Relaxed structures: Ga2PAs

Films of Ga2PAs were cut with (100) or (110) faces. Each has the bulk's composition, and bare surfaces. The in-plane lattice was held at the bulk's, and all atoms relaxed.

Ga2PAs (Pca21), relaxed in HSE06:
{"group": "Pca2_1", "cell": {"a": 6.824, "b": 6.83, "c": 6.82}, "sites": [["As", "4a", 0.1394, 0.8871, 0.8599], ["Ga", "4a", 0.1515, 0.5859, 0.3405], ["Ga", "4a", 0.1654, 0.0989, 0.1567], ["P", "4a", 0.1435, 0.3966, 0.6429]]}

Ga2PAs (Pca21), relaxed in PBEsol:
{"group": "Pca2_1", "cell": {"a": 6.787, "b": 6.795, "c": 6.775}, "sites": [["As", "4a", 0.1376, 0.8848, 0.8616], ["Ga", "4a", 0.1506, 0.5859, 0.3404], ["Ga", "4a", 0.166, 0.0994, 0.1565], ["P", "4a", 0.1423, 0.3957, 0.6415]]}

Ga2PAs (Pca21), relaxed in r2SCAN:
{"group": "Pca2_1", "cell": {"a": 6.823, "b": 6.829, "c": 6.818}, "sites": [["As", "4a", 0.1404, 0.8881, 0.859], ["Ga", "4a", 0.1511, 0.5864, 0.341], ["Ga", "4a", 0.1645, 0.0995, 0.1563], ["P", "4a", 0.1444, 0.3972, 0.6437]]}

The (100) surface of Ga2PAs (Pca21), 10.2 Å film, relaxed in HSE06:
24
Lattice="6.8299 0 0 0 6.8202 0 0 0 21.3135" pbc="T T F"
As 0.77 1.016 6.201
P 4.14 2.375 6.315
Ga 2.962 4.13 7.137
Ga 6.284 6.14 7.223
Ga 6.106 2.328 7.622
Ga 2.735 1.093 7.719
P 4.077 5.911 8.049
As 0.707 4.302 8.069
As 6.059 0.96 9.826
P 2.694 2.425 9.85
Ga 3.998 4.481 10.092
Ga 0.681 5.76 10.173
Ga 0.681 2.35 11.141
Ga 3.998 1.071 11.222
As 6.059 4.37 11.488
P 2.694 5.835 11.463
As 0.707 0.891 13.244
P 4.077 2.501 13.265
Ga 2.735 4.503 13.595
Ga 6.106 5.738 13.691
Ga 6.284 2.73 14.091
Ga 2.962 0.72 14.176
P 4.14 5.785 14.998
As 0.77 4.426 15.112

The (100) surface of Ga2PAs (Pca21), 10.2 Å film, relaxed in PBEsol:
24
Lattice="6.7952 0 0 0 6.7751 0 0 0 21.3135" pbc="T T F"
As 0.774 1.02 6.215
P 4.117 2.339 6.317
Ga 2.958 4.096 7.16
Ga 6.267 6.109 7.269
Ga 6.06 2.316 7.638
Ga 2.71 1.085 7.747
As 0.715 4.255 8.112
P 4.06 5.884 8.076
As 6.011 0.951 9.817
P 2.677 2.413 9.841
Ga 3.974 4.451 10.084
Ga 0.68 5.731 10.182
Ga 0.68 2.343 11.132
Ga 3.974 1.064 11.23
As 6.011 4.338 11.496
P 2.677 5.801 11.472
As 0.715 0.868 13.201
P 4.06 2.497 13.238
Ga 2.71 4.472 13.567
Ga 6.06 5.704 13.676
Ga 6.267 2.722 14.044
Ga 2.958 0.708 14.153
P 4.117 5.726 14.997
As 0.774 4.408 15.098

The (100) surface of Ga2PAs (Pca21), 10.2 Å film, relaxed in r2SCAN:
24
Lattice="6.829 0 0 0 6.817 0 0 0 21.3135" pbc="T T F"
As 0.77 1.014 6.217
P 4.141 2.378 6.333
Ga 2.957 4.134 7.13
Ga 6.275 6.136 7.214
Ga 6.11 2.327 7.632
Ga 2.738 1.092 7.726
P 4.074 5.907 8.04
As 0.704 4.305 8.053
As 6.063 0.963 9.836
P 2.695 2.417 9.862
Ga 3.998 4.472 10.086
Ga 0.682 5.757 10.161
Ga 3.998 1.064 11.227
Ga 0.682 2.349 11.152
As 6.063 4.372 11.477
P 2.695 5.825 11.452
As 0.704 0.897 13.26
P 4.074 2.498 13.274
Ga 2.738 4.501 13.587
Ga 6.11 5.736 13.681
Ga 6.275 2.727 14.099
Ga 2.957 0.726 14.183
P 4.141 5.786 14.98
As 0.77 4.422 15.097

The (110) surface of Ga2PAs (Pca21), 9.6 Å film, relaxed in HSE06:
32
Lattice="6.8202 0 0 0 9.655 0 0 0 22.3892" pbc="T T F"
As 0.908 0.112 6.342
P 1.893 4.583 7.323
Ga 4.146 4.667 7.332
As 4.422 7.285 7.307
Ga 1.275 2.31 7.52
Ga 6.133 8.939 7.92
Ga 2.426 8.664 8.108
P 5.86 3.675 8.527
P 2.671 1.229 9.072
Ga 5.766 6.057 9.237
Ga 2.147 5.039 9.744
As 1.055 7.197 9.84
Ga 4.61 2.192 10.01
P 5.877 0.216 10.065
Ga 1.141 1.136 10.839
As 4.232 6.05 11.078
As 0.821 3.616 11.311
Ga 4.551 8.531 11.55
P 2.467 9.45 12.324
Ga 1.2 7.474 12.38
As 4.466 2.469 12.549
Ga 5.557 4.627 12.645
Ga 2.356 3.609 13.152
P 6.081 8.437 13.318
P 2.45 5.991 13.862
Ga 5.836 1.002 14.281
Ga 2.722 0.727 14.469
Ga 4.686 7.356 14.869
As 1.012 2.381 15.083
Ga 0.736 4.999 15.057
P 5.304 5.083 15.066
As 4.318 9.555 16.047

The (110) surface of Ga2PAs (Pca21), 9.6 Å film, relaxed in PBEsol:
32
Lattice="6.7751 0 0 0 9.6042 0 0 0 22.3892" pbc="T T F"
As 0.904 0.126 6.367
P 1.874 4.584 7.34
As 4.389 7.229 7.31
Ga 4.136 4.612 7.351
Ga 1.196 2.329 7.559
Ga 6.104 8.869 7.944
Ga 2.418 8.628 8.125
P 5.866 3.651 8.58
P 2.647 1.248 9.064
Ga 5.723 6.041 9.246
Ga 2.164 5.012 9.742
As 1.057 7.177 9.841
Ga 4.57 2.193 10.026
P 5.833 0.214 10.07
Ga 1.13 1.124 10.84
As 4.191 6.016 11.104
As 0.804 3.599 11.285
Ga 4.518 8.491 11.549
P 2.446 9.401 12.319
Ga 1.183 7.422 12.363
As 4.445 2.439 12.549
Ga 5.551 4.603 12.647
Ga 2.335 3.575 13.143
P 6.034 8.367 13.325
P 2.478 5.964 13.809
Ga 5.806 0.987 14.264
Ga 2.716 0.746 14.445
Ga 4.583 7.286 14.83
Ga 0.748 5.004 15.038
P 5.262 5.031 15.049
As 1.002 2.387 15.079
As 4.291 9.489 16.022

The (110) surface of Ga2PAs (Pca21), 9.6 Å film, relaxed in r2SCAN:
32
Lattice="6.817 0 0 0 9.6531 0 0 0 22.3892" pbc="T T F"
As 0.894 0.122 6.352
P 1.904 4.588 7.338
Ga 4.153 4.681 7.321
As 4.423 7.291 7.312
Ga 1.255 2.324 7.531
Ga 6.117 8.954 7.922
Ga 2.408 8.657 8.119
P 5.849 3.663 8.522
P 2.662 1.23 9.065
Ga 5.77 6.048 9.223
Ga 2.173 5.043 9.756
As 1.056 7.182 9.844
Ga 4.596 2.185 10.005
P 5.875 0.222 10.069
Ga 1.146 1.139 10.841
As 4.255 6.049 11.074
As 0.846 3.615 11.315
Ga 4.554 8.525 11.548
P 2.466 9.442 12.32
Ga 1.188 7.479 12.385
As 4.464 2.483 12.545
Ga 5.581 4.621 12.633
Ga 2.361 3.616 13.166
P 6.07 8.434 13.324
P 2.441 6.001 13.867
Ga 5.817 1.007 14.27
Ga 2.709 0.71 14.467
Ga 4.664 7.34 14.858
As 1.014 2.373 15.077
Ga 0.745 4.984 15.068
P 5.313 5.076 15.051
As 4.303 9.543 16.038
